Relaxed structures: SiO2

Films of SiO2 with (0001) faces were cut to different thicknesses. Each has the bulk's composition, and bare surfaces. The in-plane lattice was held at the bulk's, and all atoms relaxed.

The (0001) surface of SiO2 (P3221), 7.3 Å film, relaxed in PBE (GPAW):
12
Lattice="5.0228 0 0 -2.5114 4.3498 0 0 0 19.9153" pbc="T T F"
O -1.233 2.92 6.613
Si -0.497 3.912 7.52
O 1.522 1.049 7.936
O 0.877 3.627 8.383
Si 1.49 2.25 9.038
O 2.986 2.578 9.651
O 0.475 1.772 10.265
Si -1.021 2.1 10.878
O 3.389 0.723 11.532
O -0.989 3.301 11.979
Si 2.014 0.438 12.395
O 1.278 1.43 13.302
